Relaxed structures from a DFT study of Ru on Si's site in Si2ON2 (Cmc21)

They can include metastable forms and reference structures, such as a clean host or a free molecule. Learned potentials proposed many of the starting structures, and made any amorphous part.

A periodic cell (N32O16RuSi31, charge -2), relaxed in r2SCAN:
80
Lattice="8.8846 -5.5009 0 -8.8846 -5.5009 0 0 -5.5009 -9.712" pbc="T T T"
Si -2.89 -12.899 -9.689
Si -1.559 -10.138 -9.697
Si -2.916 -7.409 -9.703
O 4.372 -12.715 -9.509
O -4.474 -12.582 -9.481
Si 7.495 -10.153 -9.521
O 0.028 -9.847 -9.485
N 2.333 -14.483 -8.997
N 1.913 -11.725 -9.015
N 6.828 -11.678 -8.952
N 2.561 -8.994 -9.016
N -2.474 -8.906 -8.954
N 1.786 -6.353 -8.973
N -2.462 -14.373 -8.935
N -1.97 -11.637 -8.944
O 8.583 -10.187 -8.215
Si -6.079 -9.143 -7.386
Si 1.582 -11.857 -7.332
Si -1.582 -11.778 -7.275
Si 2.892 -9.078 -7.332
Si -2.882 -9.008 -7.281
Si 6.047 -9.038 -7.265
Si 1.497 -6.352 -7.315
Si -1.459 -6.193 -7.333
O -0.005 -12.082 -7.05
O -4.465 -9.371 -7.132
O 4.466 -9.341 -7.068
O -0.009 -6.806 -6.839
N 2.47 -13.124 -6.584
N 1.997 -10.35 -6.584
N 2.517 -7.577 -6.582
N -2.465 -13.026 -6.497
N -6.901 -10.384 -6.531
N -1.97 -10.276 -6.509
N -2.484 -7.505 -6.546
N 6.826 -10.314 -6.437
Si 1.628 -10.196 -4.906
Si -6.012 -7.479 -4.93
Si -2.851 -7.388 -4.885
Si 2.912 -7.43 -4.929
Si 1.589 -4.717 -4.891
Si -1.533 -10.116 -4.849
Si 6.063 -7.363 -4.827
Si -1.579 -4.651 -4.834
O 0.058 -9.818 -4.666
O -4.448 -7.127 -4.646
O 4.477 -7.05 -4.626
O 0.016 -4.38 -4.617
N 1.904 -11.761 -4.207
N 2.61 -8.96 -4.201
N -1.898 -11.62 -4.057
N -6.359 -8.979 -4.14
N -2.437 -8.877 -4.073
N 6.462 -8.861 -4.07
N 1.955 -6.226 -4.135
N -1.983 -6.141 -4.064
Si 2.932 -9.08 -2.508
Si 1.582 -6.352 -2.469
Si -7.249 -6.336 -2.506
Si 2.903 -3.6 -2.466
Si -2.818 -9.052 -2.39
Si -1.579 -6.298 -2.412
Si 7.347 -6.241 -2.362
Si -2.808 -3.515 -2.413
O -4.404 -9.41 -2.215
O 4.51 -9.335 -2.21
O -0.001 -6.643 -2.204
O 0.05 -12.064 -2.097
N 2.036 -10.336 -1.918
N -6.367 -7.597 -1.727
N 2.49 -7.594 -1.736
N 6.421 -7.513 -1.656
N -1.908 -4.776 -1.662
N 1.962 -4.839 -1.717
N -1.885 -10.248 -1.597
N -2.507 -7.521 -1.649
Ru 1.008 -10.271 -0.221
Si 2.787 -7.537 -0.037
Si 1.598 -4.703 -0.037
Si 2.829 -1.93 -0.028

A periodic cell (N32O16RuSi31, charge -2, atomic moments summing to 1.8 μB), relaxed in r2SCAN:
80
Lattice="8.8846 -5.5009 0 -8.8846 -5.5009 0 0 -5.5009 -9.712" pbc="T T T"
Si -2.949 -12.913 -9.699
Si -1.566 -10.162 -9.693
Si -2.839 -7.375 -9.696
Si 7.467 -10.108 -9.559
O -4.514 -12.513 -9.492
O 4.478 -12.512 -9.534
O 0.02 -9.868 -9.475
N -2.664 -14.44 -8.99
N 2.607 -14.407 -8.978
N -1.977 -11.674 -8.952
N 1.946 -11.713 -8.999
N 2.568 -8.999 -9.01
N 1.715 -6.4 -8.995
N 6.969 -11.671 -8.916
N -2.479 -8.908 -8.945
O -0.275 -15.038 -8.488
Si -6 -9.106 -7.363
Si 1.597 -11.868 -7.324
Si -1.56 -11.825 -7.288
Si -2.866 -9.069 -7.271
Si 2.86 -9.085 -7.32
Si 5.99 -9.059 -7.294
Si 1.518 -6.342 -7.329
Si -1.579 -6.294 -7.249
O 0.013 -12.12 -7.055
O -4.42 -9.415 -7.007
O 4.423 -9.346 -6.987
O -0.033 -6.615 -6.881
N 2.507 -13.107 -6.554
N -6.885 -10.362 -6.562
N 1.965 -10.349 -6.573
N 2.458 -7.588 -6.565
N -2.468 -13.062 -6.518
N -1.929 -10.312 -6.521
N 6.83 -10.325 -6.479
N -2.494 -7.567 -6.507
Si 1.62 -10.207 -4.89
Si -6.005 -7.475 -4.902
Si 2.876 -7.442 -4.911
Si -1.58 -4.657 -4.854
Si 1.589 -4.71 -4.913
Si -1.54 -10.157 -4.85
Si -2.855 -7.423 -4.837
Si 6.035 -7.394 -4.85
O 4.45 -7.083 -4.66
O 0.011 -4.369 -4.66
O 0.043 -9.86 -4.64
O -4.436 -7.142 -4.604
N 1.942 -11.748 -4.191
N 2.566 -8.958 -4.163
N -1.957 -11.642 -4.074
N -6.365 -8.984 -4.135
N -2.434 -8.911 -4.067
N 6.438 -8.889 -4.078
N -1.961 -6.158 -4.077
N 1.939 -6.217 -4.133
Si 2.907 -9.101 -2.466
Si -7.28 -6.357 -2.501
Si 1.589 -6.36 -2.456
Si 2.894 -3.611 -2.461
Si -2.826 -9.085 -2.386
Si -1.575 -6.318 -2.41
Si 7.356 -6.284 -2.397
Si -2.822 -3.536 -2.41
O 0.027 -12.218 -2.288
O -4.411 -9.438 -2.217
O 4.496 -9.359 -2.203
O 0.002 -6.666 -2.196
N 1.993 -10.363 -1.875
N -6.373 -7.61 -1.725
N 2.528 -7.581 -1.718
N -2.519 -7.543 -1.657
N -1.918 -4.799 -1.659
N 1.953 -4.845 -1.708
N -1.87 -10.284 -1.612
N 6.443 -7.54 -1.649
Ru 1.051 -10.166 -0.127
Si 2.909 -7.466 -0.019
Si 1.598 -4.706 -0.026
Si 2.804 -1.932 -0.03

A periodic cell (N32O16RuSi31), relaxed in r2SCAN:
80
Lattice="8.8846 -5.5009 0 -8.8846 -5.5009 0 0 -5.5009 -9.712" pbc="T T T"
Ru 1.385 -15.538 -9.709
Si 7.109 -10.129 -9.702
O -4.511 -12.502 -9.535
O 4.507 -12.512 -9.532
O 0.008 -9.894 -9.451
O -0.322 -14.95 -9.384
N -1.972 -11.705 -8.962
N 1.966 -11.717 -8.962
N 6.966 -11.673 -8.961
N 2.524 -8.975 -8.963
N -2.484 -8.94 -8.956
N 6.126 -8.941 -8.962
N 1.867 -6.29 -8.956
N -6.167 -8.906 -8.924
Si -1.564 -11.855 -7.296
Si 1.577 -11.875 -7.292
Si -2.82 -9.088 -7.274
Si 2.836 -9.106 -7.276
Si 5.935 -9.073 -7.26
Si -1.575 -6.307 -7.282
Si 1.563 -6.35 -7.284
Si -5.931 -9.113 -7.244
O 0.003 -12.228 -7.077
O -0.014 -6.615 -6.986
O -4.371 -9.445 -6.948
O 4.391 -9.424 -6.926
N -2.519 -13.066 -6.532
N 2.526 -13.096 -6.532
N 1.907 -10.354 -6.541
N -6.903 -10.345 -6.543
N -1.874 -10.326 -6.54
N 6.907 -10.303 -6.54
N -2.488 -7.563 -6.537
N 2.469 -7.599 -6.527
Si -1.546 -10.177 -4.858
Si 1.582 -10.203 -4.858
Si -6.006 -7.46 -4.861
Si -2.864 -7.426 -4.865
Si 2.876 -7.446 -4.868
Si 6.019 -7.417 -4.854
Si -1.574 -4.674 -4.871
Si 1.577 -4.709 -4.874
O 0.006 -4.374 -4.65
O 0.019 -9.857 -4.572
O -4.438 -7.128 -4.601
O 4.444 -7.099 -4.614
N -1.938 -11.681 -4.102
N 1.937 -11.73 -4.132
N -6.391 -8.972 -4.118
N 2.534 -8.964 -4.128
N -2.481 -8.935 -4.115
N 6.417 -8.924 -4.107
N -1.952 -6.18 -4.107
N 1.941 -6.215 -4.106
Si -2.898 -9.077 -2.454
Si 2.924 -9.098 -2.459
Si -7.293 -6.379 -2.456
Si -1.577 -6.35 -2.434
Si 1.563 -6.378 -2.436
Si 7.316 -6.314 -2.427
Si -2.817 -3.579 -2.434
Si 2.846 -3.631 -2.447
O 0.007 -12.084 -2.174
O -4.462 -9.424 -2.22
O 4.497 -9.372 -2.193
O -0.009 -6.71 -2.2
N 2.074 -10.4 -1.771
N -2.014 -10.328 -1.672
N -6.437 -7.646 -1.692
N -2.53 -7.575 -1.68
N 2.495 -7.614 -1.672
N 6.452 -7.586 -1.672
N 1.94 -4.874 -1.677
N -1.919 -4.835 -1.677
Si -2.955 -7.401 -0.014
Si 2.948 -7.401 -0.021
Si -1.567 -4.697 0
Si 1.582 -4.709 -0.001
Si 2.827 -1.95 -0.029
Si -2.821 -1.929 -0.01

A periodic cell (N32O16RuSi31, charge +2), relaxed in r2SCAN:
80
Lattice="8.8846 -5.5009 0 -8.8846 -5.5009 0 0 -5.5009 -9.712" pbc="T T T"
Si -1.56 -10.198 -9.711
Ru -7.411 -10.115 -9.668
O -0.222 -15.054 -9.599
O -4.435 -12.535 -9.493
O 4.504 -12.54 -9.491
O 0.007 -9.849 -9.446
N -1.919 -11.709 -8.955
N 1.963 -11.693 -8.953
N 6.968 -11.692 -8.968
N -2.493 -8.957 -8.955
N 2.514 -8.948 -8.956
N 2.643 -14.378 -8.913
N -6.89 -11.737 -8.932
N 6.25 -8.939 -8.948
Si -1.56 -11.853 -7.278
Si 1.57 -11.842 -7.275
Si -2.837 -9.1 -7.277
Si 2.86 -9.101 -7.266
Si 5.976 -9.08 -7.253
Si -1.595 -6.33 -7.28
Si -5.962 -9.075 -7.194
Si 1.552 -6.358 -7.22
O -0.014 -6.666 -7.072
O 0.011 -12.212 -7.045
O -4.412 -9.455 -7.012
O 4.416 -9.43 -6.978
N -2.513 -13.074 -6.525
N 2.525 -13.06 -6.514
N -6.964 -10.314 -6.546
N -1.905 -10.333 -6.53
N 1.909 -10.324 -6.528
N 6.937 -10.319 -6.539
N -2.511 -7.574 -6.537
N 2.502 -7.578 -6.523
Si -1.57 -10.183 -4.852
Si 1.552 -10.17 -4.855
Si -2.868 -7.427 -4.859
Si 2.883 -7.413 -4.85
Si 6.015 -7.433 -4.851
Si -1.583 -4.683 -4.859
Si -5.996 -7.417 -4.841
Si 1.548 -4.667 -4.85
O -0.005 -9.841 -4.564
O -4.436 -7.09 -4.581
O 4.445 -7.094 -4.586
O -0.013 -4.337 -4.616
N -1.93 -11.701 -4.105
N 1.933 -11.688 -4.1
N 6.372 -8.952 -4.104
N -6.398 -8.932 -4.109
N -2.517 -8.947 -4.117
N 2.501 -8.934 -4.109
N -1.931 -6.197 -4.109
N 1.937 -6.181 -4.109
Si -2.907 -9.071 -2.457
Si 2.931 -9.037 -2.466
Si -7.348 -6.407 -2.462
Si -1.565 -6.355 -2.436
Si 1.554 -6.34 -2.438
Si 7.278 -6.34 -2.434
Si -2.844 -3.612 -2.43
Si 2.852 -3.608 -2.444
O -4.47 -9.396 -2.176
O 4.456 -9.435 -2.156
O 0.003 -6.704 -2.181
O -0.022 -12.079 -2.117
N 1.983 -10.35 -1.711
N -2.046 -10.348 -1.683
N -6.411 -7.592 -1.676
N -2.5 -7.588 -1.677
N 2.505 -7.58 -1.671
N 6.409 -7.607 -1.676
N -1.926 -4.847 -1.672
N 1.931 -4.838 -1.675
Si -2.866 -7.408 -0.01
Si 2.951 -7.347 -0.028
Si 1.562 -4.685 -0.004
Si 7.096 -4.677 -0.017
Si -2.825 -1.956 -0.007
Si 2.937 -1.986 -0.035

A periodic cell (N32O16RuSi31, charge +2, atomic moments summing to 1.7 μB), relaxed in r2SCAN:
80
Lattice="8.8846 -5.5009 0 -8.8846 -5.5009 0 0 -5.5009 -9.712" pbc="T T T"
Si -1.564 -10.196 -9.708
O 4.483 -12.583 -9.495
O -4.479 -12.519 -9.497
O -0.216 -15.12 -9.417
O 0.003 -9.854 -9.446
N -6.942 -11.712 -8.952
N -1.943 -11.701 -8.953
N 1.948 -11.692 -8.96
N 6.937 -11.684 -8.959
N -2.487 -8.95 -8.954
N 2.501 -8.943 -8.962
N 6.231 -8.928 -8.95
N 2.63 -14.394 -8.914
Si -1.559 -11.849 -7.28
Si 1.568 -11.843 -7.281
Si -2.814 -9.094 -7.273
Si 2.855 -9.094 -7.276
Si 5.969 -9.071 -7.251
Si -1.592 -6.317 -7.28
Si -5.935 -9.091 -7.19
Si 1.562 -6.334 -7.226
O 0.011 -12.221 -7.054
O -0.006 -6.639 -7.079
O -4.386 -9.455 -7.002
O 4.41 -9.424 -6.979
N -2.515 -13.064 -6.523
N 2.538 -13.065 -6.536
N -6.935 -10.314 -6.535
N -1.882 -10.326 -6.527
N 1.906 -10.322 -6.54
N 6.93 -10.31 -6.537
N -2.491 -7.571 -6.532
N 2.505 -7.567 -6.536
Si 1.563 -10.17 -4.866
Si -5.985 -7.425 -4.858
Si -2.857 -7.421 -4.858
Si 2.893 -7.409 -4.865
Si -1.575 -4.673 -4.862
Si -1.554 -10.172 -4.847
Si 6.026 -7.418 -4.847
Si 1.56 -4.671 -4.85
O 0.012 -9.835 -4.553
O -4.429 -7.09 -4.594
O 4.452 -7.085 -4.586
O -0.002 -4.34 -4.624
N -1.922 -11.686 -4.097
N 1.935 -11.698 -4.127
N -6.383 -8.938 -4.117
N -2.502 -8.937 -4.111
N 2.527 -8.937 -4.129
N 6.396 -8.933 -4.104
N -1.93 -6.184 -4.107
N 1.938 -6.19 -4.111
Si 2.971 -9.037 -2.494
Si -7.329 -6.415 -2.488
Si 2.861 -3.623 -2.451
Si -2.9 -9.064 -2.45
Si 1.543 -6.351 -2.445
Si -1.574 -6.346 -2.433
Si 7.294 -6.313 -2.426
Si -2.809 -3.588 -2.432
O -4.462 -9.409 -2.181
O 4.494 -9.395 -2.162
O -0.008 -6.713 -2.18
O 0 -12.044 -2.119
N 2.076 -10.379 -1.759
N -2.013 -10.321 -1.674
N -6.425 -7.613 -1.69
N -2.525 -7.568 -1.675
N 2.48 -7.606 -1.67
N 6.433 -7.586 -1.67
N 1.934 -4.851 -1.68
N -1.914 -4.835 -1.672
Ru 1.492 -10.079 -0.04
Si -2.903 -7.395 -0.007
Si 2.924 -7.34 -0.034
Si 1.556 -4.683 -0.009
Si 7.1 -4.666 -0.003
Si -2.829 -1.953 -0.006
Si 2.891 -1.981 -0.046

A periodic cell (N32O16RuSi31, charge +4), relaxed in r2SCAN:
80
Lattice="8.8846 -5.5009 0 -8.8846 -5.5009 0 0 -5.5009 -9.712" pbc="T T T"
O 4.412 -12.493 -9.684
Si 7.151 -10.124 -9.709
Si 1.489 -10.102 -9.626
O -0.047 -9.725 -9.637
O -4.458 -12.508 -9.435
O -0.181 -15.087 -9.226
N -2.558 -14.349 -8.954
N -1.93 -11.62 -8.97
N 6.855 -11.612 -8.961
N -2.55 -8.874 -8.973
N 1.914 -11.633 -8.929
N -6.799 -11.421 -8.865
N 2.423 -8.843 -8.917
N -6.2 -10.152 -8.819
Si 1.596 -11.924 -7.269
Si -1.536 -11.785 -7.292
Si -2.826 -9.058 -7.282
Si 2.863 -9.114 -7.257
Si -1.638 -6.281 -7.29
Si 6.008 -9.003 -7.246
O -0.064 -6.709 -7.193
Si 1.489 -6.375 -7.177
O 0.018 -12.214 -7.071
O 4.444 -9.385 -7.074
Si -5.938 -9.329 -7.139
O -4.366 -9.516 -6.967
N -1.821 -10.247 -6.554
N -6.386 -7.748 -6.603
N -2.523 -12.983 -6.539
N 1.996 -10.41 -6.531
N 6.971 -10.252 -6.544
N 2.454 -7.608 -6.515
N -2.55 -7.52 -6.549
N 1.911 -4.932 -6.384
Si 1.612 -10.248 -4.871
Si -1.496 -10.118 -4.868
Si -6.016 -7.559 -4.888
Si -2.891 -7.404 -4.871
Si 2.898 -7.44 -4.863
Si 6.016 -7.329 -4.863
Si -1.611 -4.624 -4.852
Si 1.506 -4.752 -4.738
O 0.079 -9.833 -4.562
O -4.477 -7.195 -4.614
O 4.431 -7.005 -4.599
O -0.037 -4.379 -4.499
N 1.925 -11.81 -4.166
N 2.61 -9 -4.167
N -1.908 -11.618 -4.108
N -2.429 -8.883 -4.112
N 6.365 -8.858 -4.133
N -2.034 -6.125 -4.119
N -6.385 -9.05 -4.032
N 1.869 -6.308 -4.041
Si 2.987 -9.128 -2.539
Si -2.814 -9.034 -2.456
Si -7.307 -6.504 -2.511
Si -1.71 -6.26 -2.451
Si -2.82 -3.478 -2.461
Si 1.39 -6.505 -2.445
Si 7.362 -6.267 -2.448
Si 2.981 -3.711 -2.396
O -4.351 -9.501 -2.153
O 0.03 -12.136 -2.14
O 4.495 -9.222 -2.108
O -0.142 -6.593 -2.116
N 2.085 -10.44 -1.864
N -1.837 -10.235 -1.681
N -2.59 -7.512 -1.686
N 6.444 -7.493 -1.692
N -2.016 -4.764 -1.694
N -6.411 -7.706 -1.649
N 2.231 -7.825 -1.539
N 2.229 -5.156 -1.497
Si 2.952 -6.636 -0.438
Ru 1.403 -9.641 -0.341
Si -2.869 -1.883 -0.051
Si -2.886 -7.322 -0.012
Si -1.632 -4.609 -0.038
Si 2.91 -1.906 -0.014

A periodic cell (N32O16RuSi31, charge -4), relaxed in r2SCAN:
80
Lattice="8.8846 -5.5009 0 -8.8846 -5.5009 0 0 -5.5009 -9.712" pbc="T T T"
Si 2.853 -12.966 -9.696
Si 7.632 -10.321 -9.679
Si 1.557 -10.181 -9.711
Si 2.843 -7.435 -9.687
O -4.419 -12.707 -9.487
O 4.414 -12.495 -9.537
O -0.031 -9.842 -9.486
N -2.375 -14.484 -8.992
N 6.889 -11.764 -8.982
N -1.954 -11.698 -8.983
N 1.895 -11.692 -8.971
N -2.574 -8.957 -8.994
N 2.518 -8.994 -8.965
N 2.587 -14.395 -8.938
N 1.92 -6.313 -8.89
O -0.269 -4.859 -8.164
Si -1.316 -6.147 -7.401
Si -1.582 -11.815 -7.308
Si 1.582 -11.84 -7.283
Si -6 -9.068 -7.332
Si 2.882 -9.077 -7.291
Si 6.063 -9.108 -7.34
Si -2.856 -8.996 -7.286
Si 1.551 -6.301 -7.278
O 4.469 -9.382 -7.114
O -0.01 -12.117 -7.043
O -4.412 -9.336 -6.957
O 0.068 -6.822 -6.757
N -2.495 -13.07 -6.565
N -1.938 -10.294 -6.573
N 2.556 -7.558 -6.556
N -2.411 -7.51 -6.575
N 2.468 -13.076 -6.504
N -6.855 -10.327 -6.491
N 1.973 -10.328 -6.523
N 6.832 -10.344 -6.457
Si -1.571 -10.151 -4.892
Si -2.843 -7.4 -4.934
Si 2.874 -7.405 -4.904
Si 6.013 -7.414 -4.898
Si -1.583 -4.676 -4.86
Si 1.597 -4.657 -4.868
Si 1.606 -10.207 -4.82
Si -6.035 -7.396 -4.839
O 0.01 -9.857 -4.653
O -4.429 -7.106 -4.658
O 4.448 -7.089 -4.631
O 0.004 -4.366 -4.634
N -2.024 -11.639 -4.16
N 2.537 -8.899 -4.168
N 1.935 -11.701 -4.081
N -6.391 -8.92 -4.086
N -2.478 -8.905 -4.127
N 6.406 -8.907 -4.109
N -1.955 -6.174 -4.086
N 1.966 -6.167 -4.106
O 8.785 -6.935 -2.582
Si 2.875 -9.015 -2.479
Si 7.282 -6.346 -2.483
Si -2.842 -9.109 -2.442
Si -1.57 -6.336 -2.434
Si 1.604 -6.301 -2.437
Si -2.875 -3.57 -2.446
Si 2.855 -3.518 -2.416
Si -7.503 -6.27 -2.255
O -4.444 -9.357 -2.208
O 4.443 -9.412 -2.236
O 0.017 -6.619 -2.199
N 1.845 -10.18 -1.971
N -1.944 -10.357 -1.72
N -2.465 -7.588 -1.687
N 6.336 -7.571 -1.702
N 2.554 -7.503 -1.706
N -1.956 -4.821 -1.687
N 1.928 -4.784 -1.679
N -6.413 -7.539 -1.65
Ru 0.992 -10.339 -0.234
Si -2.834 -7.509 -0.007
Si -1.614 -4.672 -0.008
Si -2.925 -1.912 -0.022

A periodic cell (N32O16RuSi31, charge -4, atomic moments summing to 1.6 μB), relaxed in r2SCAN:
80
Lattice="8.8846 -5.5009 0 -8.8846 -5.5009 0 0 -5.5009 -9.712" pbc="T T T"
Si -1.322 -15.645 -9.645
O 4.435 -12.52 -9.555
O -4.453 -12.631 -9.537
O -0.009 -9.869 -9.497
N -2.512 -14.444 -8.968
N -1.97 -11.685 -8.972
N 1.921 -11.714 -8.989
N 6.923 -11.702 -9
N 2.539 -9.005 -8.998
N -2.524 -8.929 -8.983
N 2.617 -14.419 -8.942
N 1.898 -6.337 -8.92
O 8.509 -10.188 -8.049
Si -1.305 -6.062 -7.411
Si 1.583 -11.867 -7.312
Si -1.581 -11.824 -7.303
Si -5.97 -9.104 -7.34
Si 2.865 -9.082 -7.313
Si 6.019 -9.094 -7.304
Si -2.821 -8.988 -7.281
Si 1.58 -6.333 -7.31
O -0.005 -12.141 -7.061
O 4.434 -9.373 -7.067
O -4.381 -9.345 -6.967
O 0.071 -6.783 -6.807
N -1.92 -10.302 -6.561
N 1.96 -10.346 -6.559
N -2.392 -7.504 -6.576
N -2.495 -13.065 -6.538
N 2.483 -13.102 -6.538
N -6.824 -10.362 -6.507
N 2.537 -7.59 -6.539
N 6.738 -10.36 -6.418
Si -1.554 -10.157 -4.883
Si 1.612 -10.198 -4.87
Si -6.003 -7.452 -4.893
Si -2.823 -7.404 -4.942
Si 2.889 -7.437 -4.893
Si 6.032 -7.415 -4.867
Si 1.586 -4.699 -4.894
Si -1.607 -4.684 -4.85
O 0.029 -9.859 -4.654
O -4.421 -7.134 -4.665
O -0.005 -4.386 -4.668
O 4.46 -7.083 -4.615
N 1.949 -11.731 -4.165
N 2.556 -8.944 -4.16
N -1.95 -11.664 -4.138
N -6.405 -8.947 -4.114
N -2.466 -8.911 -4.13
N 6.41 -8.909 -4.082
N -1.962 -6.179 -4.072
N 1.957 -6.202 -4.113
Si -7.344 -6.317 -2.464
Si -2.853 -9.1 -2.449
Si 2.834 -9.104 -2.449
Si -1.58 -6.338 -2.422
Si 1.594 -6.344 -2.443
Si 7.291 -6.309 -2.437
Si -2.884 -3.568 -2.424
Si 2.85 -3.56 -2.443
O -0.032 -12.26 -2.34
O -4.455 -9.355 -2.248
O 4.433 -9.415 -2.215
O 0.006 -6.619 -2.204
N 1.84 -10.295 -1.907
N -2.015 -10.349 -1.706
N -6.422 -7.573 -1.694
N -2.489 -7.581 -1.684
N 2.525 -7.564 -1.712
N 6.376 -7.575 -1.692
N -1.959 -4.822 -1.675
N 1.944 -4.825 -1.695
Ru 0.903 -10.098 -0.086
Si -2.879 -7.469 -0.009
Si 2.871 -7.49 -0.003
Si -1.6 -4.667 -0.001
Si 1.578 -4.703 -0.015
Si -2.882 -1.882 -0.011
Si 2.824 -1.923 -0.001

A periodic cell (N32O16RuSi31, charge -3, atomic moments summing to 0.9 μB), relaxed in r2SCAN:
80
Lattice="8.8846 -5.5009 0 -8.8846 -5.5009 0 0 -5.5009 -9.712" pbc="T T T"
Si -2.891 -12.95 -9.705
Si -1.595 -10.161 -9.71
Si 7.552 -10.201 -9.584
O -4.476 -12.62 -9.491
O 4.415 -12.565 -9.547
O -0.006 -9.858 -9.498
N -2.457 -14.426 -8.963
N 2.518 -14.418 -8.958
N -1.976 -11.672 -8.963
N 1.912 -11.708 -9
N 6.895 -11.719 -8.976
N 2.537 -8.997 -9.009
N -2.519 -8.928 -8.976
N 1.766 -6.374 -8.96
O 8.535 -10.232 -8.096
Si -6.007 -9.101 -7.356
Si -1.355 -6.119 -7.371
Si 1.582 -11.858 -7.32
Si -1.584 -11.806 -7.294
Si 2.877 -9.079 -7.329
Si 6.038 -9.076 -7.294
Si -2.843 -8.992 -7.281
Si 1.532 -6.339 -7.306
O -0.007 -12.119 -7.061
O 4.45 -9.362 -7.095
O -4.413 -9.346 -7.022
O 0.042 -6.793 -6.775
N 1.973 -10.34 -6.572
N 2.536 -7.577 -6.568
N -2.418 -7.503 -6.566
N -2.488 -13.052 -6.527
N 2.479 -13.1 -6.549
N -6.851 -10.365 -6.526
N -1.94 -10.291 -6.545
N 6.772 -10.341 -6.423
Si 1.616 -10.198 -4.89
Si -1.552 -10.146 -4.873
Si -5.994 -7.456 -4.905
Si -2.823 -7.399 -4.92
Si 2.887 -7.433 -4.91
Si 6.033 -7.398 -4.857
Si 1.59 -4.698 -4.898
Si -1.593 -4.668 -4.842
O 0.036 -9.864 -4.658
O -4.419 -7.132 -4.659
O 0.006 -4.37 -4.654
O 4.455 -7.081 -4.622
N 1.955 -11.731 -4.181
N 2.555 -8.944 -4.168
N -1.956 -11.644 -4.111
N -6.376 -8.957 -4.126
N -2.447 -8.898 -4.103
N 6.422 -8.892 -4.08
N -1.961 -6.165 -4.07
N 1.949 -6.207 -4.125
Si 2.859 -9.097 -2.467
Si -7.317 -6.337 -2.491
Si 1.583 -6.344 -2.455
Si 2.881 -3.581 -2.453
Si -2.828 -9.091 -2.421
Si -1.586 -6.323 -2.417
Si 7.319 -6.298 -2.423
Si -2.865 -3.551 -2.424
O -0.006 -12.254 -2.329
O -4.424 -9.399 -2.227
O 4.45 -9.389 -2.215
O -0.002 -6.636 -2.191
N 1.897 -10.32 -1.892
N -1.919 -10.312 -1.663
N -6.39 -7.58 -1.713
N -2.504 -7.561 -1.668
N 2.497 -7.578 -1.716
N 6.386 -7.552 -1.683
N -1.951 -4.807 -1.672
N 1.947 -4.828 -1.707
Ru 0.951 -10.198 -0.127
Si 2.847 -7.49 -0.012
Si 1.574 -4.698 -0.027
Si -2.899 -1.9 -0.009
Si 2.807 -1.928 -0.016

A periodic cell (N32O16RuSi31, charge -3, atomic moments summing to 2.5 μB), relaxed in r2SCAN:
80
Lattice="8.8846 -5.5009 0 -8.8846 -5.5009 0 0 -5.5009 -9.712" pbc="T T T"
Si 7.509 -10.158 -9.635
O -4.452 -12.622 -9.513
O 4.421 -12.547 -9.534
O -0.005 -9.858 -9.503
N -2.487 -14.422 -8.969
N -1.962 -11.675 -8.975
N 1.911 -11.716 -8.988
N 6.916 -11.712 -9.01
N 2.536 -9.002 -8.995
N -2.522 -8.929 -8.991
N 2.569 -14.425 -8.943
N 1.885 -6.342 -8.914
O 8.505 -10.195 -8.117
Si -1.338 -6.114 -7.4
Si 1.576 -11.865 -7.31
Si -1.582 -11.808 -7.303
Si -5.981 -9.101 -7.33
Si 2.873 -9.092 -7.314
Si 6.026 -9.077 -7.3
Si -2.824 -8.989 -7.293
Si 1.576 -6.358 -7.282
O -0.011 -12.138 -7.055
O 4.444 -9.379 -7.082
O -4.389 -9.334 -6.995
O 0.059 -6.778 -6.81
N 1.967 -10.351 -6.559
N -1.925 -10.289 -6.559
N -2.402 -7.498 -6.581
N 2.474 -13.102 -6.539
N -2.498 -13.05 -6.54
N -6.832 -10.37 -6.512
N 2.537 -7.601 -6.535
N 6.785 -10.341 -6.444
Si -1.553 -10.153 -4.883
Si 1.609 -10.2 -4.876
Si -6 -7.454 -4.891
Si -2.822 -7.395 -4.936
Si 2.89 -7.439 -4.883
Si 6.028 -7.408 -4.867
Si -1.593 -4.674 -4.856
Si 1.593 -4.698 -4.888
O 0.031 -9.864 -4.652
O -4.42 -7.128 -4.672
O 0.006 -4.372 -4.668
O 4.457 -7.083 -4.612
N 1.952 -11.729 -4.159
N 2.546 -8.948 -4.156
N -1.953 -11.656 -4.129
N -6.39 -8.951 -4.113
N -2.459 -8.903 -4.128
N 6.41 -8.906 -4.093
N -1.955 -6.168 -4.082
N 1.953 -6.205 -4.112
Si 2.836 -9.102 -2.455
Si -7.336 -6.336 -2.467
Si -2.841 -9.087 -2.446
Si -1.581 -6.326 -2.429
Si 1.587 -6.344 -2.443
Si 7.296 -6.309 -2.437
Si -2.889 -3.566 -2.436
Si 2.867 -3.571 -2.443
O -0.027 -12.255 -2.313
O -4.437 -9.372 -2.237
O 4.429 -9.421 -2.214
O 0.001 -6.62 -2.196
N 1.849 -10.307 -1.883
N -1.969 -10.328 -1.69
N -6.406 -7.579 -1.69
N -2.49 -7.568 -1.684
N 2.503 -7.577 -1.705
N 6.359 -7.563 -1.702
N -1.958 -4.812 -1.683
N 1.953 -4.83 -1.696
Ru 0.937 -10.147 -0.053
Si 2.857 -7.484 -0.006
Si -2.876 -7.445 -0.013
Si -1.593 -4.661 -0.011
Si 1.576 -4.703 -0.02
Si -2.896 -1.897 -0.022
Si 2.837 -1.934 -0.001
